BaHfAsPO8 (Cm)

This crystal was modelled from BaHfP2O8 (C2/m) by replacing 50% of the P by As in an ordered pattern.

How was it computed?
Structure relaxed by HSE06 in the program VASP. Relaxed separately: r2SCAN (VASP) and the machine-learned potential MACE-MPA-0.

Computing times, on virtual CPUs of a shared AMD EPYC server
Method | k-points | One run
HSE06 (VASP) | 3×3×2 | 5.6 min on 8 CPUs
r2SCAN (VASP) | 6×6×4 | 4.5 min on 2 CPUs
LAK (VASP) | 6×6×4 | 7.2 min on 2 CPUs
mBEEF (VASP) | 6×6×4 | 15 min on 2 CPUs
CAM-B3LYP (VASP) | 3×3×2 | 2.7 min on 12 CPUs
HSE06+BSE (VASP) | 5×5×3 | 11 min on 16 CPUs
MACE-MPA-0 | n/a | under 1 s on 1 CPU
One run is the wall time to compute the 12-atom cell from scratch, at fixed geometry with those k-points, plus any analysis of its bands, orbitals and charges, which differs between methods. Semilocal runs correct the energies, forces and stresses of HSE06 (VASP) for a coarse k-mesh, and a single run's time leaves them out. The time of a method with +BSE in its name includes its semilocal bands and screening, but not the run whose gap it borrows.

The formation energy's elemental references include orthorhombic P. The HSE06 k-mesh is coarse, which can put its gap about 0.05 eV off.

What does the calculation predict?
Property | Method and value
Band gap (eV) | HSE06 gives 6.51, r2SCAN gives 5.21
Formation energy (eV/atom) | HSE06 gives −2.723, r2SCAN gives −2.821, MACE-MPA-0 gives −2.728
Volume per atom (Å³) | HSE06 gives 15.51, r2SCAN gives 15.30, MACE-MPA-0 gives 16.05

In HSE06 the gap is nearly direct. CAM-B3LYP typically makes a semiconductor's gap 2.5 eV too wide. The hybrid CAM-B3LYP in the program VASP disagrees on the band gap, giving 9.62 eV. Excitons were added by the Bethe-Salpeter equation (HSE06+BSE, in VASP), on PBEsol bands moved rigidly to the gap of HSE06. In tests, such excitons' binding energies lay up to 35% above those of published calculations. The ions are held still. In a polar crystal their screening weakens the real binding, at times severalfold if it is well under 1 eV. The equation's k-mesh and limited bands can put its refractive index 5% off, or 10% near the absorption edge. HSE06's gap is often 1 to 3 eV too narrow in a wide-gap crystal, and about 1 eV in a thin film, which puts the excitons too low by as much, and an index up to 15% too high. In HSE06+BSE, the lowest direct exciton's binding energy is 1.60 eV, the lowest bright exciton's energy is 4.93 eV and the mean refractive index at 589 nm is 1.81. The binding energy counts from the smallest direct gap, and that exciton is bright.

What is known of its stability?
At 0 K, MACE-MPA-0 finds it unstable, with imaginary vibration in a supercell of 48 atoms (down to 26i cm⁻¹). Its HSE06 energy of mixing from BaHfP2O8 and BaHfAs2O8 in the C2/m structure is +5 meV/atom.

Where are the atoms?
Monoclinic, Cm (No. 8), with a = 8.651 Å, b = 5.430 Å, c = 7.932 Å, β = 92.6°
O 2a (0.227, 0, 0.559), 2a (0.778, 0, 0.407), 2a (0.299, 0, 0.913), 2a (0.681, 0, 0.100), 4b (0.040, 0.269, 0.317), 4b (0.472, 0.254, 0.692)
As 2a (0.361, 0, 0.718)
P 2a (0.638, 0, 0.282)
Ba 2a (0.995, 0, 0.007)
Hf 2a (0.999, 0, 0.496)